Relaxed structures: HfNb2CN2

In HfNb2CN2, one C atom in 4 was replaced by B, O or Si. All runs used one cell of 24 atoms, in which the atoms and the lattice relaxed.

B substituting for C in HfNb2CN2 (P-3m1), 1 in 4, relaxed in PBEsol (VASP):
{"group": "P-3m1", "cell": {"a": 6.306, "c": 7.706}, "sites": [["B", "1b", 0, 0, 0.5], ["C", "3f", 0, 0.5, 0.5], ["Hf", "1a", 0, 0, 0], ["Hf", "3e", 0, 0.5, 0], ["N", "2d", "1/3", "2/3", 0.1607], ["N", "6i", 0.1673, 0.3347, 0.836], ["Nb", "2d", "1/3", "2/3", 0.6565], ["Nb", "6i", 0.1681, 0.3361, 0.3388]]}

O substituting for C in HfNb2CN2 (P-3m1), 1 in 4, relaxed in PBEsol (VASP):
{"group": "P-3m1", "cell": {"a": 6.288, "c": 7.723}, "sites": [["C", "3f", 0, 0.5, 0.5], ["Hf", "1a", 0, 0, 0], ["Hf", "3e", 0, 0.5, 0], ["N", "2d", "1/3", "2/3", 0.1536], ["N", "6i", 0.1642, 0.3284, 0.8328], ["Nb", "2d", "1/3", "2/3", 0.657], ["Nb", "6i", 0.1812, 0.3623, 0.3296], ["O", "1b", 0, 0, 0.5]]}

Si substituting for C in HfNb2CN2 (P-3m1), 1 in 4, relaxed in PBEsol (VASP):
{"group": "P-3m1", "cell": {"a": 6.38, "c": 7.827}, "sites": [["C", "3f", 0, 0.5, 0.5], ["Hf", "1a", 0, 0, 0], ["Hf", "3e", 0, 0.5, 0], ["N", "2d", "1/3", "2/3", 0.1415], ["N", "6i", 0.166, 0.3319, 0.8374], ["Nb", "2d", "1/3", "2/3", 0.6562], ["Nb", "6i", 0.1855, 0.3709, 0.3276], ["Si", "1b", 0, 0, 0.5]]}
